Relaxed structures: MgLaNO

In MgLaNO, every La atom was replaced by Sc or Y. Each began in the structure of MgLaNO, and the atoms and the lattice relaxed within its symmetry.

MgLaNO (Pmc21), relaxed in HSE06 (VASP):
{"group": "Pmc2_1", "cell": {"a": 3.965, "b": 6.08, "c": 5.423}, "sites": [["La", "2a", 0, 0.2069, 0.9946], ["Mg", "2b", 0.5, 0.3195, 0.5133], ["N", "2a", 0, 0.1821, 0.4555], ["O", "2b", 0.5, 0.3754, 0.8765]]}

MgLaNO (Pmc21), relaxed in LDA (Quantum ESPRESSO):
{"group": "Pmc2_1", "cell": {"a": 4.005, "b": 5.83, "c": 5.347}, "sites": [["La", "2a", 0, 0.2201, 0.9945], ["Mg", "2b", 0.5, 0.309, 0.5115], ["N", "2a", 0, 0.1851, 0.4621], ["O", "2b", 0.5, 0.3776, 0.8718]]}

MgLaNO (Pmc21), relaxed in vdW-DF3-opt2 (Quantum ESPRESSO):
{"group": "Pmc2_1", "cell": {"a": 4.028, "b": 5.982, "c": 5.432}, "sites": [["La", "2a", 0, 0.2141, 0.9949], ["Mg", "2b", 0.5, 0.3133, 0.5121], ["N", "2a", 0, 0.1847, 0.4589], ["O", "2b", 0.5, 0.376, 0.874]]}

MgScNO (Pmma), relaxed in HSE06 (VASP):
{"group": "Pmma", "cell": {"a": 4.388, "b": 3.721, "c": 6.048}, "sites": [["Mg", "2f", 0.25, 0.5, 0.3287], ["N", "2e", 0.25, 0, 0.1713], ["O", "2f", 0.25, 0.5, 0.6637], ["Sc", "2e", 0.25, 0, 0.8261]]}

MgScNO (Pmma), relaxed in PBEsol (VASP):
{"group": "Pmma", "cell": {"a": 4.38, "b": 3.731, "c": 6.002}, "sites": [["Mg", "2f", 0.25, 0.5, 0.3269], ["N", "2e", 0.25, 0, 0.1709], ["O", "2f", 0.25, 0.5, 0.6652], ["Sc", "2e", 0.25, 0, 0.8252]]}

MgScNO (Pmma), relaxed in vdW-DF3-opt2 (Quantum ESPRESSO):
{"group": "Pmma", "cell": {"a": 4.401, "b": 3.739, "c": 6.014}, "sites": [["Mg", "2f", 0.25, 0.5, 0.3269], ["N", "2e", 0.25, 0, 0.1711], ["O", "2f", 0.25, 0.5, 0.6654], ["Sc", "2e", 0.25, 0, 0.8254]]}

MgYNO (Pmc21), relaxed in HSE06 (VASP):
{"group": "Pmc2_1", "cell": {"a": 3.873, "b": 6.161, "c": 4.793}, "sites": [["Mg", "2b", 0.5, 0.3289, 0.4879], ["N", "2a", 0, 0.1823, 0.4573], ["O", "2b", 0.5, 0.3507, 0.9272], ["Y", "2a", 0, 0.1871, 0.9675]]}

MgYNO (Pmc21), relaxed in PBEsol (VASP):
{"group": "Pmc2_1", "cell": {"a": 3.897, "b": 6.109, "c": 4.766}, "sites": [["Mg", "2b", 0.5, 0.3262, 0.4839], ["N", "2a", 0, 0.1823, "11/24"], ["O", "2b", 0.5, 0.3491, 0.931], ["Y", "2a", 0, 0.189, 0.9667]]}

MgYNO (Pmc21), relaxed in LDA (Quantum ESPRESSO):
{"group": "Pmc2_1", "cell": {"a": 3.885, "b": 6.004, "c": 4.735}, "sites": [["Mg", "2b", 0.5, 0.3249, 0.4856], ["N", "2a", 0, 0.184, 0.4587], ["O", "2b", 0.5, 0.3493, 0.9284], ["Y", "2a", 0, 0.1915, 0.9672]]}

MgYNO (Pmc21), relaxed in vdW-DF3-opt2 (Quantum ESPRESSO):
{"group": "Pmc2_1", "cell": {"a": 3.912, "b": 6.117, "c": 4.809}, "sites": [["Mg", "2b", 0.5, 0.3262, 0.4865], ["N", "2a", 0, 0.1833, 0.4578], ["O", "2b", 0.5, 0.3496, 0.9277], ["Y", "2a", 0, 0.1891, 0.968]]}

MgYNO (Pmc21), held on the lattice of MgLaNO, relaxed in HSE06 (VASP):
{"group": "Pmc2_1", "cell": {"a": 3.964, "b": 6.08, "c": 5.424}, "sites": [["Mg", "2b", 0.5, 0.3277, 0.5135], ["N", "2a", 0, 0.1809, 0.4284], ["O", "2b", 0.5, 0.3449, 0.9003], ["Y", "2a", 0, 0.1862, 0.9977]]}

MgYNO (Pmc21), held on the lattice of MgLaNO, relaxed in PBEsol (VASP):
{"group": "Pmc2_1", "cell": {"a": 4.002, "b": 5.978, "c": 5.384}, "sites": [["Mg", "2b", 0.5, 0.3251, 0.5122], ["N", "2a", 0, 0.1829, 0.4301], ["O", "2b", 0.5, 0.3424, 0.9015], ["Y", "2a", 0, 0.1899, 0.996]]}

MgYNO (Pmc21), held on the lattice of MgLaNO, relaxed in r2SCAN (VASP):
{"group": "Pmc2_1", "cell": {"a": 3.975, "b": 6.018, "c": 5.459}, "sites": [["Mg", "2b", 0.5, 0.327, 0.5146], ["N", "2a", 0, 0.1833, 0.4292], ["O", "2b", 0.5, 0.3459, 0.8976], ["Y", "2a", 0, 0.1887, 0.9985]]}

MgYNO (Pmc21), held on the lattice of MgLaNO, relaxed in vdW-DF3-opt2 (Quantum ESPRESSO):
{"group": "Pmc2_1", "cell": {"a": 4.028, "b": 5.981, "c": 5.432}, "sites": [["Mg", "2b", 0.5, 0.3248, 0.513], ["N", "2a", 0, 0.1839, 0.4297], ["O", "2b", 0.5, 0.3425, 0.9003], ["Y", "2a", 0, 0.1904, 0.997]]}
